Computed properties of WAg7 (I4/mmm)

This crystal was built from WPd7 (I4/mmm) by replacing Pd by Ni, then replacing Ni by Ag.

The geometry is from PBEsol (VASP, 450 eV cutoff) under symmetry constraints. Single-point runs followed with r2SCAN (GPAW). Values from the machine-learned potential PET-OMat-S follow a separate relaxation.

Computing times, on virtual CPUs of a shared Intel Xeon server
Method | k-points | One run
PBEsol (VASP) | 10×10×10 | not given
r2SCAN (GPAW) | 10×10×10 | 28 min on 8 CPUs
v2-sregTM (VASP) | 10×10×10 | not given
PET-OMat-S | n/a | under 1 s on 1 CPU
One run is the wall time to compute the 8-atom cell from scratch, at fixed geometry with those k-points, plus any analysis of its bands, orbitals and charges, which differs between methods.

The density of states is a broadened average over interpolated bands, and can be 20% or more from the value at the Fermi level itself.

data_WAg7
_symmetry_space_group_name_H-M 'I4/mmm'
_symmetry_Int_Tables_number 139
_cell_length_a 4.182
_cell_length_b 4.182
_cell_length_c 15.077
_cell_angle_alpha 90
_cell_angle_beta 90
_cell_angle_gamma 90
loop_
_atom_site_label
_atom_site_fract_x
_atom_site_fract_y
_atom_site_fract_z
Ag1 0 0 0.5
Ag2 0 0 0.2497
Ag3 0 0.5 0.1231
W1 0 0 0

Property | Method and value
Formation energy (eV/atom) | PBEsol gives 0.426, PET-OMat-S gives 0.421
Volume per atom (Å³) | PBEsol gives 16.48, PET-OMat-S gives 17.55
Bulk modulus (GPa) | PET-OMat-S gives 104
Density of states at E_F (states/eV per atom) | PBEsol gives 0.62, r2SCAN gives 0.52

It has no band gap in PBEsol, and the states at the Fermi level are mainly W d and Ag d.

At 0 K, PET-OMat-S finds no imaginary vibration in a supercell of 32 atoms. In PBEsol it is unstable against its elements.